Relaxed structures: InAl3N4

One point defect at a time was put into InAl3N4: N vacancy (site 3 of 4); In vacancy. The perfect cell has 32 atoms. Its lattice was held, and the atoms relaxed.

A neutral N vacancy (site 3 of 4) in InAl3N4 (P3m1), 32-atom cell, spin-polarized, relaxed in PBEsol:
{"group": "P3m1", "cell": {"a": 6.414, "c": 10.459}, "sites": [["Al", "1b", "1/3", "2/3", 0.237], ["Al", "1b", "1/3", "2/3", 0.772], ["Al", "1c", "2/3", "1/3", 0.0008], ["Al", "3d", 0.1639, 0.3278, 0.9991], ["Al", "3d", 0.3346, 0.1673, 0.2353], ["Al", "3d", 0.3347, 0.1674, 0.7649], ["In", "1c", "2/3", "1/3", 0.5017], ["In", "3d", 0.166, 0.332, 0.5041], ["N", "1b", "1/3", "2/3", 0.4157], ["N", "1c", "2/3", "1/3", 0.1805], ["N", "1c", "2/3", "1/3", 0.7122], ["N", "3d", 0.1676, 0.3352, 0.1792], ["N", "3d", 0.1676, 0.3352, 0.7163], ["N", "3d", 0.3328, 0.1664, 0.4133], ["N", "3d", 0.3349, 0.1675, 0.9459]]}

A neutral In vacancy in InAl3N4 (P3m1), 32-atom cell, spin-polarized, relaxed in PBEsol:
{"group": "P3m1", "cell": {"a": 6.414, "c": 10.459}, "sites": [["Al", "1a", 0, 0, 0.9957], ["Al", "1c", "2/3", "1/3", 0.234], ["Al", "1c", "2/3", "1/3", 0.7651], ["Al", "3d", 0.0001, 0.5001, 0.9999], ["Al", "3d", 0.1659, 0.3317, 0.2338], ["Al", "3d", 0.1659, 0.3318, 0.7643], ["In", "3d", 0.5009, 0.0019, 0.5053], ["N", "1a", 0, 0, 0.1793], ["N", "1a", 0, 0, 0.7303], ["N", "1c", "2/3", "1/3", 0.4142], ["N", "1c", "2/3", "1/3", 0.9459], ["N", "3d", 0.168, 0.3359, 0.9473], ["N", "3d", 0.1682, 0.3365, 0.4141], ["N", "3d", 0.5001, 0.0002, 0.712], ["N", "3d", 0.5004, 0.0007, 0.1809]]}
